Relaxed structures: SnSSe

The amount of Br in SnSSe was varied, by putting it in place of one S atom (site 1 of 5) in cells of 45 and 15 atoms. In each cell the atoms and the lattice relaxed.

SnSSe (P3m1), relaxed in PBE+D3(BJ) (Quantum ESPRESSO):
{"group": "P3m1", "cell": {"a": 3.758, "c": 29.401}, "sites": [["S", "1a", 0, 0, 0.1465], ["S", "1a", 0, 0, 0.5552], ["S", "1a", 0, 0, 0.7472], ["S", "1c", "2/3", "1/3", 0.6539], ["S", "1c", "2/3", "1/3", 0.8459], ["Se", "1a", 0, 0, 0.3494], ["Se", "1a", 0, 0, 0.9412], ["Se", "1c", "2/3", "1/3", 0.0514], ["Se", "1c", "2/3", "1/3", 0.2511], ["Se", "1c", "2/3", "1/3", 0.4597], ["Sn", "1b", "1/3", "2/3", 0.1962], ["Sn", "1b", "1/3", "2/3", 0.4046], ["Sn", "1b", "1/3", "2/3", 0.6047], ["Sn", "1b", "1/3", "2/3", 0.7965], ["Sn", "1b", "1/3", "2/3", 0.9964]]}

Br substituting for S (site 1 of 5) in SnSSe (P3m1), 20% Br, relaxed in PBE+D3(BJ) (Quantum ESPRESSO):
15
Lattice="3.7848 0 0 -1.8924 3.2778 0 0 0 29.8219" pbc="T T T"
Se 1.892 1.093 1.251
Br 0 0 4.239
Sn 0 2.185 6.238
Se 1.892 1.093 7.836
Se 0 0 10.595
Sn 0 2.185 12.223
Se 1.892 1.093 13.834
S 0 0 16.601
Sn 0 2.185 18.046
S 1.892 1.093 19.483
S 0 0 22.201
Sn 0 2.185 23.641
S 1.892 1.093 25.083
Se 0 0 27.846
Sn 0 2.185 29.458
